Relaxed structures: CdTe

In CdTe, one Cd atom in 18 was replaced by Mg, Al or In. All runs used one cell of 36 atoms, in which the atoms and the lattice relaxed.

Mg substituting for Cd in CdTe (P3m1), 1 in 18, relaxed in PBEsol (VASP):
{"group": "R3m", "cell": {"a": 13.753, "c": 22.543}, "sites": [["Cd", "3a", 0, 0, 0.278], ["Cd", "3a", 0, 0, 0.6113], ["Cd", "9b", 0.1109, 0.2217, 0.1113], ["Cd", "9b", 0.111, 0.5555, 0.445], ["Cd", "9b", 0.1111, 0.2222, 0.4447], ["Cd", "18c", 0.0001, 0.3337, 0.6112], ["Mg", "3a", 0, 0, 0.9445], ["Te", "3a", 0, 0, 0.0684], ["Te", "3a", 0, 0, 0.4028], ["Te", "3a", 0, 0, 0.7362], ["Te", "9b", 0.1103, 0.2206, 0.9032], ["Te", "9b", 0.111, 0.5555, 0.2362], ["Te", "9b", 0.1111, 0.5555, 0.9028], ["Te", "18c", 0.0001, 0.3334, 0.7362]]}

Al substituting for Cd in CdTe (P3m1), 1 in 18, relaxed in PBEsol (VASP):
{"group": "R3m", "cell": {"a": 13.818, "c": 22.363}, "sites": [["Al", "3a", 0, 0, 0.9432], ["Cd", "3a", 0, 0, 0.2772], ["Cd", "3a", 0, 0, 0.6104], ["Cd", "9b", 0.1099, 0.555, 0.7752], ["Cd", "9b", 0.11, 0.22, 0.7794], ["Cd", "9b", 0.1108, 0.2215, 0.4443], ["Cd", "18c", 0.0017, 0.334, 0.2777], ["Te", "3a", 0, 0, 0.0633], ["Te", "3a", 0, 0, 0.4028], ["Te", "3a", 0, 0, 0.7365], ["Te", "9b", 0.1067, 0.2134, 0.907], ["Te", "9b", 0.1106, 0.2211, 0.2349], ["Te", "9b", 0.1111, 0.2221, 0.57], ["Te", "18c", 0.0001, 0.3317, 0.7372]]}

In substituting for Cd in CdTe (P3m1), 1 in 18, spin-polarized, relaxed in PBEsol (VASP):
{"group": "R3m", "cell": {"a": 13.841, "c": 22.523}, "sites": [["Cd", "3a", 0, 0, 0.6114], ["Cd", "3a", 0, 0, 0.9455], ["Cd", "9b", 0.1093, 0.5546, 0.1103], ["Cd", "9b", 0.1103, 0.5552, 0.7772], ["Cd", "9b", 0.1108, 0.2216, 0.7781], ["Cd", "18c", 0.0037, 0.3345, 0.6115], ["In", "3a", 0, 0, 0.2752], ["Te", "3a", 0, 0, 0.0709], ["Te", "3a", 0, 0, 0.4042], ["Te", "3a", 0, 0, 0.7365], ["Te", "9b", 0.1034, 0.5517, 0.9029], ["Te", "9b", 0.1105, 0.221, 0.569], ["Te", "9b", 0.1108, 0.2216, 0.9034], ["Te", "18c", 0, 0.334, 0.4032]]}
